Computed properties of Ti2Ta3Nb3 (Immm)

The starting structure is a calculated one from the Alexandria database (agm003328194).

Method
The geometry is from r2SCAN (VASP, 500 eV cutoff) under symmetry constraints. Single-point runs followed with RPA@r2SCAN (VASP). Values from PBEsol (VASP) and the machine-learned potential SevenNet-0 follow a separate relaxation.

Computing times, on virtual CPUs of a shared Intel Xeon server
Method | k-points | One run
r2SCAN (VASP) | 12×12×12 | 4 min on 16 CPUs
PBEsol (VASP) | 12×12×12 | 3.5 min on 12 CPUs
RPA@r2SCAN (VASP) | n/a | 5.5 h on 16 CPUs
SevenNet-0 | n/a | under 1 s on 1 CPU
One run is the wall time to compute the 8-atom cell from scratch, at fixed geometry with those k-points, plus any analysis of its bands, orbitals and charges, which differs between methods. The RPA's time for a cell covers about twenty starts of its program, on the primitive cell and several k-meshes, which count as one run.

The RPA's numerical error is about 5 meV per atom in a crystal with a clear gap and 15 in one without, or at times three times that, so it doesn't resolve smaller differences. The density of states is a broadened average over interpolated bands, and can be 20% or more from the value at the Fermi level itself.

Structure
data_Ti2Ta3Nb3
_symmetry_space_group_name_H-M 'Immm'
_symmetry_Int_Tables_number 71
_cell_length_a 3.323
_cell_length_b 4.573
_cell_length_c 18.766
_cell_angle_alpha 90
_cell_angle_beta 90
_cell_angle_gamma 90
loop_
_atom_site_label
_atom_site_fract_x
_atom_site_fract_y
_atom_site_fract_z
Ti1 0 0 0.2438
Nb1 0 0 0.5
Nb2 0.5 0 0.1241
Ta1 0 0 0
Ta2 0 0.5 0.1287

Properties
Property | r2SCAN | PBEsol | RPA@r2SCAN | SevenNet-0
Formation energy (eV/atom) | 0.031 | 0.024 | 0.047 | −0.005
Volume per atom (Å³) | 17.83 | 17.29 | n/a | 17.93
Bulk modulus (GPa) | n/a | n/a | n/a | 160
Density of states at E_F (states/eV per atom) | 1.38 | 1.58 | n/a | n/a

It has no band gap in r2SCAN, and the states at the Fermi level are mainly Ti d, Nb d and Ta d.

Stability
At 0 K, SevenNet-0 finds no imaginary vibration in a supercell of 64 atoms. In r2SCAN it is unstable against its elements.